Relaxed structures: YAlO3

A uniaxial stress strained YAlO3 along [1-100]. Positive strain is tensile. The atoms and the rest of the lattice relaxed, so that the only stress is the imposed one.

YAlO3 (R32), -1.2% uniaxial strain along [1-100], relaxed in PBEsol:
{"group": "C2", "cell": {"a": 9.13, "b": 5.358, "c": 5.526, "beta": 123.48}, "sites": [["Al", "4c", 0.1013, 0.5004, 0.8063], ["O", "2a", 0, 0.6569, 0], ["O", "2b", 0, 0.7627, 0.5], ["O", "4c", 0.1322, 0.3674, 0.4992], ["O", "4c", 0.1716, 0.1708, 0.9995], ["Y", "4c", 0.1095, 0.0015, 0.3304]]}

YAlO3 (R32), -1.2% uniaxial strain along [1-100], relaxed in r2SCAN:
{"group": "C2", "cell": {"a": 9.154, "b": 5.372, "c": 5.529, "beta": 123.56}, "sites": [["Al", "4c", 0.101, 0.5005, 0.8055], ["O", "2a", 0, 0.6545, 0], ["O", "2b", 0, 0.7617, 0.5], ["O", "4c", 0.1316, 0.368, 0.4991], ["O", "4c", 0.1727, 0.1717, 0.9994], ["Y", "4c", 0.1097, 0.0016, 0.3311]]}

YAlO3 (R32), +1.2% uniaxial strain along [1-100], relaxed in PBEsol:
{"group": "C2", "cell": {"a": 9.352, "b": 5.313, "c": 5.53, "beta": 124.26}, "sites": [["Al", "4c", 0.1029, 0.4996, 0.8063], ["O", "2a", 0, 0.6583, 0], ["O", "2b", 0, 0.7649, 0.5], ["O", "4c", 0.1317, 0.3686, 0.5006], ["O", "4c", 0.171, 0.1719, 0.0008], ["Y", "4c", 0.1121, 0.9983, 0.3343]]}

YAlO3 (R32), +1.2% uniaxial strain along [1-100], relaxed in r2SCAN:
{"group": "C2", "cell": {"a": 9.376, "b": 5.326, "c": 5.534, "beta": 124.33}, "sites": [["Al", "4c", 0.1027, 0.4995, 0.8054], ["O", "2a", 0, 0.6562, 0], ["O", "2b", 0, 0.7638, 0.5], ["O", "4c", 0.1311, 0.3691, 0.5007], ["O", "4c", 0.1722, 0.1732, 0.0009], ["Y", "4c", 0.1123, 0.9983, 0.335]]}

YAlO3 (R32), +2.4% uniaxial strain along [1-100], relaxed in PBEsol:
{"group": "C2", "cell": {"a": 9.463, "b": 5.29, "c": 5.535, "beta": 124.64}, "sites": [["Al", "4c", 0.1037, 0.4992, 0.8061], ["O", "2a", 0, 0.6592, 0], ["O", "2b", 0, 0.766, 0.5], ["O", "4c", 0.1314, 0.3691, 0.5012], ["O", "4c", 0.1709, 0.1727, 0.002], ["Y", "4c", 0.1134, 0.9965, 0.3363]]}

YAlO3 (R32), +2.4% uniaxial strain along [1-100], relaxed in r2SCAN:
{"group": "C2", "cell": {"a": 9.487, "b": 5.303, "c": 5.54, "beta": 124.71}, "sites": [["Al", "4c", 0.1035, 0.499, 0.8052], ["O", "2a", 0, 0.6573, 0], ["O", "2b", 0, 0.7648, 0.5], ["O", "4c", 0.1309, 0.3694, 0.5014], ["O", "4c", 0.1721, 0.1742, 0.0021], ["Y", "4c", 0.1136, 0.9964, 0.337]]}

YAlO3 (R32), +2.4% uniaxial strain along [1-100], other dimensions held, relaxed in PBEsol:
{"group": "C2", "cell": {"a": 9.463, "b": 5.335, "c": 5.569, "beta": 124.5}, "sites": [["Al", "4c", 0.1031, 0.4991, 0.8053], ["O", "2a", 0, 0.6599, 0], ["O", "2b", 0, 0.7653, 0.5], ["O", "4c", 0.1317, 0.3686, 0.5011], ["O", "4c", 0.1706, 0.1723, 0.0013], ["Y", "4c", 0.1125, 0.9973, 0.3351]]}

YAlO3 (R32), +2.4% uniaxial strain along [1-100], other dimensions held, relaxed in r2SCAN:
{"group": "C2", "cell": {"a": 9.487, "b": 5.349, "c": 5.573, "beta": 124.58}, "sites": [["Al", "4c", 0.1029, 0.499, 0.8044], ["O", "2a", 0, 0.6579, 0], ["O", "2b", 0, 0.7641, 0.5], ["O", "4c", 0.1311, 0.3691, 0.5012], ["O", "4c", 0.1717, 0.1737, 0.0014], ["Y", "4c", 0.1127, 0.9973, 0.3358]]}
